Relaxed structures: VIrCoGa

In VIrCoGa, every Ir atom was replaced by Ni or Ru. Each began in the structure of VIrCoGa, and the atoms and the lattice relaxed within its symmetry.

VIrCoGa (F-43m), spin-polarized, relaxed in PBEsol (Quantum ESPRESSO):
{"group": "F-43m", "cell": {"a": 5.888}, "sites": [["Co", "4c", 0.25, 0.25, 0.25], ["Ga", "4b", 0, 0, 0.5], ["Ir", "4d", 0.25, 0.25, 0.75], ["V", "4a", 0, 0, 0]]}

VIrCoGa (F-43m), spin-polarized, relaxed in N12 (VASP):
{"group": "F-43m", "cell": {"a": 5.896}, "sites": [["Co", "4c", 0.25, 0.25, 0.25], ["Ga", "4b", 0, 0, 0.5], ["Ir", "4d", 0.25, 0.25, 0.75], ["V", "4a", 0, 0, 0]]}

VNiCoGa (F-43m), spin-polarized, unstable to distortion according to a learned potential, relaxed in PBEsol (Quantum ESPRESSO):
{"group": "F-43m", "cell": {"a": 5.697}, "sites": [["Co", "4c", 0.25, 0.25, 0.25], ["Ga", "4b", 0, 0, 0.5], ["Ni", "4d", 0.25, 0.25, 0.75], ["V", "4a", 0, 0, 0]]}

VNiCoGa (F-43m), spin-polarized, unstable to distortion according to a learned potential, relaxed in N12 (VASP):
{"group": "F-43m", "cell": {"a": 5.709}, "sites": [["Co", "4c", 0.25, 0.25, 0.25], ["Ga", "4b", 0, 0, 0.5], ["Ni", "4d", 0.25, 0.25, 0.75], ["V", "4a", 0, 0, 0]]}

VRuCoGa (F-43m), spin-polarized, relaxed in N12 (VASP):
{"group": "F-43m", "cell": {"a": 5.843}, "sites": [["Co", "4c", 0.25, 0.25, 0.25], ["Ga", "4b", 0, 0, 0.5], ["Ru", "4d", 0.25, 0.25, 0.75], ["V", "4a", 0, 0, 0]]}

VNiCoGa (F-43m), held on the lattice of VIrCoGa, spin-polarized, relaxed in r2SCAN (VASP):
{"group": "F-43m", "cell": {"a": 5.935}, "sites": [["Co", "4c", 0.25, 0.25, 0.25], ["Ga", "4b", 0, 0, 0.5], ["Ni", "4d", 0.25, 0.25, 0.75], ["V", "4a", 0, 0, 0]]}

VNiCoGa (F-43m), held on the lattice of VIrCoGa, spin-polarized, relaxed in PBEsol (Quantum ESPRESSO):
{"group": "F-43m", "cell": {"a": 5.888}, "sites": [["Co", "4c", 0.25, 0.25, 0.25], ["Ga", "4b", 0, 0, 0.5], ["Ni", "4d", 0.25, 0.25, 0.75], ["V", "4a", 0, 0, 0]]}

VNiCoGa (F-43m), held on the lattice of VIrCoGa, spin-polarized, relaxed in N12 (VASP):
{"group": "F-43m", "cell": {"a": 5.896}, "sites": [["Co", "4c", 0.25, 0.25, 0.25], ["Ga", "4b", 0, 0, 0.5], ["Ni", "4d", 0.25, 0.25, 0.75], ["V", "4a", 0, 0, 0]]}
